InGa3BBi5 (R3m)

InGa3BBi5 was derived from InGa3BSb5 (R3m; itself made from InGa4Sb5 by substitution) by replacing Sb by Bi.

Structure relaxed by r2SCAN in our DFT code. Relaxed separately: PBEsol (our DFT code), the machine-learned potential PET-OMat-S and rMS-RPBEl (VASP).

Computing times, on virtual CPUs of a shared AMD EPYC server
Method | k-points | One run
r2SCAN (our DFT code) | 9×9×9 | 2.7 min on 2 CPUs
PBEsol (our DFT code) | 9×9×9 | 3.2 min on 1 CPU
rMS-RPBEl (VASP) | 9×9×9 | not given
r2SCAN+SOC (our DFT code) | 9×9×9 | 2.4 min on 6 CPUs
HSE06 (our DFT code) | 9×9×9 | 2.8 min on 16 CPUs
HSE03 (our DFT code) | 9×9×9 | 2.3 min on 16 CPUs
PET-OMat-S | n/a | under 1 s on 1 CPU
One run is the wall time to compute the 10-atom cell from scratch, at fixed geometry with those k-points, plus any analysis of its bands, orbitals and charges, which differs between methods.

r2SCAN: This metal's phonons change too much with the k-mesh or smearing to give. rMS-RPBEl is a regularised meta-GGA “made simple”, meant for molecules on metals. The density of states is a broadened average over interpolated bands, and can be 20% or more from the value at the Fermi level itself.

data_InGa3BBi5
_symmetry_space_group_name_H-M 'R3m'
_symmetry_Int_Tables_number 160
_cell_length_a 4.426
_cell_length_b 4.426
_cell_length_c 54.901
_cell_angle_alpha 90
_cell_angle_beta 90
_cell_angle_gamma 120
loop_
_atom_site_label
_atom_site_fract_x
_atom_site_fract_y
_atom_site_fract_z
B1 0 0 0.4015
Ga1 0 0 0.0059
Ga2 0 0 0.7957
Ga3 0 0 0.1965
In1 0 0 0.6024
Bi1 0 0 0.056
Bi2 0 0 0.445
Bi3 0 0 0.8457
Bi4 0 0 0.2462
Bi5 0 0 0.6552

Property | r2SCAN | PBEsol | PET-OMat-S | rMS-RPBEl
Formation energy (eV/atom) | 0.223 | 0.297 | 0.291 | 0.265
Volume per atom (Å³) | 31.05 | 30.58 | 32.43 | 31.58
Bulk modulus (GPa) | n/a | n/a | 37 | n/a
Density of states at E_F (states/eV per atom) | 0.12 | 0.16 | n/a | 0.17

It has no band gap in r2SCAN. It has none in HSE06 or HSE03 either. BLYP in the program VASP disagrees on the volume per atom, giving 35.00 Å³.

At 0 K, r2SCAN finds no imaginary vibration at the zone centre, though PET-OMat-S finds a vibration that is very soft or unstable. In r2SCAN it is unstable against its elements.